Relaxed structures from a DFT study of a vacancy on O's site in In2O3 (Ia-3)

They can include metastable forms, forms that only their symmetry keeps from distorting, and reference structures, such as a clean host or a free molecule. Many lattices were held, and may come from another functional.

A supercell with the defect (32 In and 47 O atoms, charge +2), relaxed in r2SCAN:
79
Lattice="0 0 -10.1756 0 10.1756 0 10.1756 0 0" pbc="T T T"
In 7.608 2.2 -10.165
In 5.086 5.094 -10.165
In 7.622 7.282 -10.161
In 5.103 10.165 -10.159
In 10.171 5.112 -10.14
In 2.568 7.958 -10.133
O 3.61 1.331 -9.239
O 6.513 3.747 -9.204
O 1.43 6.439 -9.183
O 8.757 8.829 -9.221
O 6.423 0.975 -8.757
O 9.218 1.415 -8.842
O 0.974 3.636 -8.836
O 3.738 4.11 -8.755
O 6.06 6.51 -8.824
O 4.111 8.756 -8.813
O 8.829 6.05 -8.732
O 1.325 9.248 -8.732
In 5.096 2.561 -8.015
In 10.17 7.613 -7.992
In 7.942 10.145 -7.665
In 2.216 5.103 -7.638
In 7.289 5.076 -7.622
In 2.878 10.169 -7.627
In 10.162 2.545 -7.282
In 5.084 7.62 -7.289
O 4.161 1.399 -6.497
O 8.833 4.095 -6.481
O 3.75 6.061 -6.505
O 9.142 8.67 -6.469
O 6.414 9.194 -6.513
O 6.051 3.647 -6.427
O 0.976 6.528 -6.418
O 1.358 0.999 -6.333
O 8.757 1.297 -6.057
O 1.438 3.755 -6.065
O 6.52 6.42 -6.058
O 3.635 8.841 -6.044
In 2.726 2.318 -5.253
In 10.118 10.028 -5.217
In 7.62 2.852 -5.095
In 0.007 5.099 -5.085
In 5.122 5.11 -5.079
In 2.549 7.292 -5.085
In 7.594 7.946 -5.075
In 5.072 10.153 -5.094
O 6.439 1.34 -4.118
O 3.698 3.782 -4.113
O 8.748 6.406 -4.096
O 1.398 8.94 -4.096
O 9.325 3.525 -3.77
O 3.567 1.041 -3.717
O 6.489 4.099 -3.664
O 1.346 6.113 -3.655
O 4.121 6.53 -3.738
O 6.049 8.756 -3.739
O 8.836 9.217 -3.677
In 5.085 2.566 -2.871
In 10.157 7.637 -2.857
In 7.269 0.004 -2.546
In 2.886 5.126 -2.531
In 7.968 5.102 -2.531
In 2.301 10.056 -2.5
In 5.119 7.608 -2.187
In 10.101 2.639 -2.068
O 8.832 0.988 -1.442
O 4.104 3.677 -1.354
O 1.334 4.153 -1.403
O 6.43 6.051 -1.418
O 3.801 9.174 -1.403
O 6.047 1.425 -1.348
O 9.203 6.519 -1.328
O 1.004 8.734 -1.318
O 1.418 1.367 -1.226
O 3.664 6.434 -0.957
O 6.536 8.836 -0.97
O 8.704 3.785 -0.939
In 2.548 2.894 -0.027
In 10.164 10.163 -0.025

A supercell with the defect (64 In and 95 O atoms, charge +2), relaxed in r2SCAN:
159
Lattice="-10.1756 -10.1756 0 -10.1756 0 -10.1756 0 -10.1756 -10.1756" pbc="T T T"
O -11.598 -11.515 -19.394
O -14.298 -13.836 -19.008
O -16.609 -16.239 -18.926
In -13.069 -15.261 -17.807
In -12.412 -10.192 -17.843
In -15.275 -12.717 -17.468
In -10.183 -7.63 -17.46
O -16.171 -18.959 -16.655
O -16.611 -14.288 -16.686
O -11.21 -11.675 -16.651
O -13.935 -11.14 -16.692
O -14.31 -16.687 -16.606
O -8.802 -9.185 -16.515
O -18.909 -16.611 -16.242
O -13.842 -13.917 -16.245
O -11.573 -8.875 -16.231
In -17.62 -18.042 -15.431
In -10.225 -10.324 -15.401
In -12.733 -17.462 -15.268
In -20.335 -15.266 -15.26
In -15.243 -15.23 -15.257
In -10.185 -15.248 -15.268
In -17.812 -13.053 -15.264
In -12.763 -12.389 -15.255
O -13.906 -19.003 -14.291
O -16.667 -16.574 -14.291
O -11.609 -13.899 -14.284
O -8.766 -11.41 -14.288
O -13.844 -8.837 -14.301
O -11.15 -16.676 -13.927
O -16.235 -13.818 -13.917
O -14.292 -11.594 -13.919
O -11.499 -11.113 -13.855
O -6.607 -9.139 -13.89
O -11.019 -6.664 -13.944
O -13.916 -16.231 -13.837
O -19.008 -14.296 -13.834
O -8.829 -14.232 -13.837
In -15.267 -17.783 -13.051
In -10.2 -12.717 -13.046
In -12.379 -15.261 -12.714
In -17.461 -15.226 -12.709
In -7.875 -10.3 -12.682
In -13.077 -10.169 -12.729
In -2.893 -10.177 -12.717
In -12.382 -5.072 -12.715
In -10.179 -17.799 -12.384
In -5.058 -12.75 -12.374
In -15.263 -12.709 -12.369
In -10.248 -7.541 -12.238
O -11.534 -19.369 -11.604
O -8.834 -16.224 -11.606
O -13.924 -14.288 -11.602
O -6.376 -11.184 -11.587
O -16.606 -11.136 -11.598
O -11.507 -9.196 -11.619
O -8.839 -6.028 -11.579
O -11.151 -13.831 -11.508
O -19.377 -11.598 -11.501
O -9.176 -11.619 -11.518
O -4.14 -8.751 -11.527
O -14.284 -8.746 -11.521
O -6.073 -6.493 -11.531
O -11.145 -3.661 -11.518
O -8.748 -8.811 -11.407
O -13.827 -11.511 -11.15
O -11.602 -16.604 -11.148
O -16.691 -13.907 -11.137
O -6.512 -13.927 -11.146
O -3.651 -11.52 -11.146
O -11.648 -6.391 -11.118
In -10.182 -20.339 -10.181
In -7.633 -17.465 -10.182
In -15.262 -15.251 -10.171
In -10.182 -15.27 -10.171
In -5.092 -15.266 -10.174
In -12.727 -13.068 -10.169
In -17.804 -12.359 -10.169
In -15.264 -10.178 -10.176
In -10.184 -10.199 -10.2
In -5.073 -10.181 -10.164
In -12.738 -7.984 -10.161
In -2.552 -7.964 -10.184
In -7.626 -7.276 -10.2
In -12.723 -2.885 -10.171
In -7.61 -12.405 -10.144
In -10.174 -5.053 -10.148
O -6.56 -8.84 -9.252
O -8.758 -13.92 -9.2
O -11.599 -11.524 -9.211
O -16.696 -8.834 -9.197
O -13.832 -6.427 -9.207
O -3.668 -6.43 -9.206
O -8.737 -3.731 -9.191
O -11.125 -8.755 -8.864
O -9.204 -6.527 -8.852
O -9.202 -16.697 -8.82
O -14.287 -13.839 -8.826
O -16.237 -11.604 -8.822
O -6.062 -11.592 -8.828
O -8.835 -11.134 -8.779
O -13.911 -9.213 -8.754
O -3.763 -9.19 -8.757
O -0.981 -8.751 -8.815
O -6.436 -6.058 -8.758
O -11.518 -14.303 -8.738
O -11.525 -4.112 -8.747
O -8.848 -0.936 -8.705
In -10.182 -12.722 -7.974
In -15.239 -7.622 -8.01
In -5.105 -7.621 -7.982
In -10.174 -2.558 -7.998
In -7.969 -15.244 -7.648
In -17.454 -10.19 -7.629
In -12.373 -10.186 -7.633
In -7.306 -10.165 -7.635
In -7.967 -5.09 -7.625
In -2.882 -5.099 -7.626
In -10.183 -7.629 -7.292
In -5.08 -2.555 -7.288
O -13.92 -11.161 -6.516
O -8.848 -9.197 -6.515
O -6.076 -8.742 -6.453
O -11.525 -6.056 -6.519
O -1.338 -6.08 -6.48
O -6.423 -4.117 -6.513
O -9.206 -13.844 -6.431
O -11.145 -11.606 -6.43
O -4.107 -6.527 -6.432
O -9.2 -3.637 -6.421
O -6.529 -11.512 -6.066
O -11.623 -8.833 -6.064
O -8.755 -6.416 -6.061
O -3.652 -3.755 -6.051
O -6.525 -1.341 -6.041
In -12.713 -12.39 -5.088
In -10.182 -10.173 -5.085
In -5.107 -10.169 -5.098
In -7.64 -7.966 -5.09
In -2.54 -7.32 -5.094
In -5.074 -5.096 -5.089
In -7.622 -2.891 -5.089
In -5.083 -0.026 -5.09
O -8.759 -11.52 -4.106
O -6.502 -6.425 -4.118
O -1.421 -3.787 -4.108
O -11.533 -11.164 -3.663
O -6.436 -9.196 -3.669
O -9.211 -8.746 -3.747
O -3.69 -6.077 -3.667
O -6.054 -3.663 -3.744
O -4.127 -1.423 -3.742
In -10.17 -12.715 -2.877
In -5.089 -7.631 -2.888
In -7.976 -10.168 -2.544
In -7.291 -5.084 -2.545
O -3.742 -4.124 -1.42
O -6.057 -6.516 -1.346
O -8.759 -8.825 -0.973

A supercell with the defect (32 In and 47 O atoms, charge +2), relaxed in HSE06:
79
Lattice="0 0 -10.1514 0 10.1514 0 10.1514 0 0" pbc="T T T"
In 7.587 2.196 -10.145
In 5.073 5.086 -10.145
In 10.147 5.105 -10.118
In 7.602 7.268 -10.141
In 2.56 7.943 -10.113
In 5.089 10.144 -10.141
O 3.601 1.333 -9.222
O 6.496 3.74 -9.185
O 1.425 6.428 -9.161
O 8.734 8.809 -9.2
O 9.194 1.414 -8.824
O 0.972 3.632 -8.818
O 6.048 6.496 -8.806
O 4.098 8.738 -8.797
O 6.407 0.976 -8.743
O 3.729 4.102 -8.739
O 8.806 6.04 -8.716
O 1.321 9.228 -8.715
In 5.085 2.559 -8.002
In 10.145 7.595 -7.977
In 7.923 10.125 -7.651
In 2.21 5.093 -7.623
In 7.271 5.066 -7.607
In 2.872 10.147 -7.615
In 10.138 2.541 -7.267
In 5.071 7.605 -7.276
O 4.151 1.397 -6.49
O 8.813 4.085 -6.467
O 3.74 6.052 -6.494
O 9.118 8.651 -6.46
O 6.4 9.172 -6.502
O 6.04 3.642 -6.417
O 0.975 6.513 -6.405
O 1.354 1 -6.318
O 1.437 3.745 -6.055
O 8.738 1.295 -6.048
O 6.504 6.408 -6.048
O 3.626 8.822 -6.034
In 2.726 2.314 -5.25
In 10.092 10 -5.216
In 7.605 2.849 -5.086
In 0.009 5.087 -5.075
In 5.11 5.101 -5.072
In 2.544 7.276 -5.078
In 7.576 7.929 -5.066
In 5.061 10.131 -5.088
O 6.422 1.341 -4.112
O 3.693 3.774 -4.109
O 8.73 6.392 -4.087
O 1.392 8.928 -4.086
O 9.308 3.516 -3.761
O 3.554 1.043 -3.716
O 6.477 4.091 -3.66
O 1.344 6.105 -3.651
O 4.11 6.515 -3.733
O 6.036 8.739 -3.734
O 8.814 9.196 -3.675
In 5.074 2.565 -2.871
In 10.133 7.622 -2.855
In 7.251 0.006 -2.545
In 2.881 5.117 -2.529
In 7.947 5.097 -2.527
In 2.296 10.037 -2.496
In 5.105 7.594 -2.186
In 10.071 2.642 -2.058
O 8.808 0.991 -1.439
O 6.033 1.424 -1.351
O 4.092 3.673 -1.357
O 1.331 4.147 -1.399
O 6.413 6.044 -1.417
O 3.789 9.154 -1.404
O 9.179 6.507 -1.329
O 1.001 8.718 -1.319
O 1.408 1.37 -1.238
O 3.655 6.423 -0.96
O 6.517 8.818 -0.974
O 8.68 3.782 -0.94
In 2.542 2.893 -0.031
In 10.135 10.139 -0.029

A supercell with the defect (32 In and 47 O atoms, charge +2), relaxed in PBEsol:
79
Lattice="0 0 -10.1698 0 10.1698 0 10.1698 0 0" pbc="T T T"
In 7.604 2.2 -10.163
In 5.082 5.095 -10.164
In 7.618 7.28 -10.16
In 5.1 10.162 -10.157
In 10.165 5.111 -10.138
In 2.566 7.958 -10.132
O 3.612 1.334 -9.235
O 6.507 3.748 -9.203
O 1.428 6.438 -9.181
O 8.754 8.827 -9.22
O 6.42 0.978 -8.756
O 9.21 1.416 -8.84
O 0.974 3.639 -8.834
O 3.735 4.11 -8.757
O 6.059 6.507 -8.823
O 4.108 8.756 -8.812
O 8.822 6.052 -8.733
O 1.325 9.242 -8.736
In 5.092 2.563 -8.016
In 10.165 7.612 -7.994
In 7.941 10.143 -7.664
In 2.212 5.101 -7.637
In 7.283 5.076 -7.622
In 2.877 10.166 -7.629
In 10.156 2.546 -7.279
In 5.081 7.619 -7.288
O 4.159 1.4 -6.496
O 8.827 4.095 -6.479
O 3.747 6.061 -6.504
O 9.136 8.67 -6.47
O 6.412 9.191 -6.511
O 6.049 3.65 -6.428
O 0.976 6.524 -6.42
O 1.358 1.001 -6.338
O 8.756 1.301 -6.057
O 1.433 3.753 -6.065
O 6.515 6.42 -6.061
O 3.635 8.837 -6.048
In 2.723 2.316 -5.254
In 10.114 10.025 -5.218
In 7.615 2.856 -5.095
In 0.006 5.1 -5.086
In 5.118 5.109 -5.081
In 2.548 7.289 -5.088
In 7.589 7.947 -5.076
In 5.068 10.149 -5.093
O 6.435 1.343 -4.118
O 3.696 3.781 -4.113
O 8.744 6.409 -4.098
O 1.397 8.935 -4.097
O 9.309 3.538 -3.768
O 3.567 1.042 -3.719
O 6.481 4.099 -3.667
O 1.344 6.113 -3.659
O 4.118 6.526 -3.741
O 6.045 8.755 -3.74
O 8.83 9.215 -3.68
In 5.082 2.567 -2.875
In 10.151 7.636 -2.863
In 7.263 0.007 -2.549
In 2.886 5.125 -2.534
In 7.966 5.101 -2.535
In 2.298 10.055 -2.502
In 5.116 7.606 -2.189
In 10.093 2.642 -2.073
O 8.826 0.992 -1.445
O 6.044 1.425 -1.351
O 4.1 3.68 -1.357
O 1.334 4.152 -1.405
O 6.427 6.052 -1.419
O 3.797 9.169 -1.403
O 9.197 6.516 -1.333
O 1.003 8.733 -1.323
O 1.414 1.369 -1.225
O 3.664 6.434 -0.962
O 6.529 8.834 -0.975
O 8.699 3.787 -0.939
In 2.545 2.896 -0.031
In 10.158 10.162 -0.031
